Relaxed structures: Ge2Sc2Te5

One point defect at a time was put into Ge2Sc2Te5: Ge vacancy; Te vacancy (next to 3 Ge and 3 Sc). The perfect cell has 36 atoms. Its lattice was held, and the atoms relaxed.

A neutral Ge vacancy in Ge2Sc2Te5 (P-3m1), 36-atom cell, relaxed in rVV10:
{"group": "P3m1", "cell": {"a": 8.469, "c": 17.247}, "sites": [["Ge", "1c", "2/3", "1/3", 0.0846], ["Ge", "3d", 0.0069, 0.5034, 0.8963], ["Ge", "3d", 0.1634, 0.3268, 0.1011], ["Sc", "1b", "1/3", "2/3", 0.3161], ["Sc", "1b", "1/3", "2/3", 0.6862], ["Sc", "3d", 0.3323, 0.1662, 0.685], ["Sc", "3d", 0.3369, 0.1685, 0.3184], ["Te", "1a", 0, 0, 0.209], ["Te", "1a", 0, 0, 0.5961], ["Te", "1b", "1/3", "2/3", 0.0005], ["Te", "1c", "2/3", "1/3", 0.4089], ["Te", "1c", "2/3", "1/3", 0.7923], ["Te", "3d", 0.1663, 0.3326, 0.406], ["Te", "3d", 0.1686, 0.3372, 0.7916], ["Te", "3d", 0.3271, 0.1635, 0.9988], ["Te", "3d", 0.5001, 0.0002, 0.2097], ["Te", "3d", 0.5015, 0.003, 0.5959]]}

A neutral Te vacancy (next to 3 Ge and 3 Sc) in Ge2Sc2Te5 (P-3m1), 36-atom cell, relaxed in rVV10:
{"group": "P3m1", "cell": {"a": 8.469, "c": 17.247}, "sites": [["Ge", "1b", "1/3", "2/3", 0.1051], ["Ge", "1c", "2/3", "1/3", 0.8944], ["Ge", "3d", 0.2076, 0.4151, 0.8922], ["Ge", "3d", 0.3057, 0.1528, 0.1001], ["Sc", "1a", 0, 0, 0.3198], ["Sc", "1a", 0, 0, 0.6869], ["Sc", "3d", 0.5053, 0.0106, 0.3191], ["Sc", "3d", 0.5132, 0.0265, 0.6812], ["Te", "1a", 0, 0, 0], ["Te", "1b", "1/3", "2/3", 0.4008], ["Te", "1c", "2/3", "1/3", 0.2134], ["Te", "1c", "2/3", "1/3", 0.5824], ["Te", "3d", 0.0015, 0.5007, 0.999], ["Te", "3d", 0.1669, 0.3338, 0.2066], ["Te", "3d", 0.171, 0.3419, 0.6032], ["Te", "3d", 0.3286, 0.1643, 0.4082], ["Te", "3d", 0.338, 0.169, 0.7919]]}
